Relaxed structures: LuAl2

In LuAl2, every Lu atom was replaced by Sc or Y. Each began in the structure of LuAl2, and the atoms and the lattice relaxed within its symmetry.

LuAl2 (Fd-3m), relaxed in r2SCAN (VASP):
{"group": "Fd-3m", "origin": 2, "cell": {"a": 7.706}, "sites": [["Al", "16c", 0, 0, 0], ["Lu", "8b", 0.125, 0.125, 0.625]]}

ScAl2 (Fd-3m), relaxed in WC (SIESTA):
{"group": "Fd-3m", "origin": 2, "cell": {"a": 7.54}, "sites": [["Al", "16c", 0, 0, 0], ["Sc", "8b", 0.125, 0.125, 0.625]]}

YAl2 (Fd-3m), held on the lattice of LuAl2, relaxed in r2SCAN (VASP):
{"group": "Fd-3m", "origin": 2, "cell": {"a": 7.706}, "sites": [["Al", "16c", 0, 0, 0], ["Y", "8b", 0.125, 0.125, 0.625]]}

YAl2 (Fd-3m), held on the lattice of LuAl2, relaxed in PBEsol (VASP):
{"group": "Fd-3m", "origin": 2, "cell": {"a": 7.678}, "sites": [["Al", "16c", 0, 0, 0], ["Y", "8b", 0.125, 0.125, 0.625]]}

YAl2 (Fd-3m), held on the lattice of LuAl2, relaxed in WC (SIESTA):
{"group": "Fd-3m", "origin": 2, "cell": {"a": 7.669}, "sites": [["Al", "16c", 0, 0, 0], ["Y", "8b", 0.125, 0.125, 0.625]]}
